Relaxed structures: TaVSe5

Hydrostatic pressure was applied to TaVSe5. The atoms and the lattice relaxed at each pressure.

TaVSe5 (I4mm), at 1.5 GPa, relaxed in PBEsol (GPAW):
{"group": "I4mm", "cell": {"a": 6.571, "c": 11.37}, "sites": [["Se", "2a", 0, 0, 0.9953], ["Se", "8c", 0.245, 0.245, 0.7516], ["Ta", "2a", 0, 0, 0.201], ["V", "2a", 0, 0, 0.7972]]}

TaVSe5 (I4mm), at 3 GPa, relaxed in PBEsol (GPAW):
{"group": "I4mm", "cell": {"a": 6.577, "c": 10.937}, "sites": [["Se", "2a", 0, 0, 0.9955], ["Se", "8c", 0.2445, 0.2445, 0.7512], ["Ta", "2a", 0, 0, 0.2075], ["V", "2a", 0, 0, 0.7923]]}

TaVSe5 (I4mm), at 6 GPa, relaxed in PBEsol (GPAW):
{"group": "I4mm", "cell": {"a": 6.524, "c": 7.4}, "sites": [["Se", "2a", 0, 0, 0.0214], ["Se", "8c", 0.245, 0.245, 0.2217], ["Ta", "2a", 0, 0, 0.3811], ["V", "2a", 0, 0, 0.7106]]}
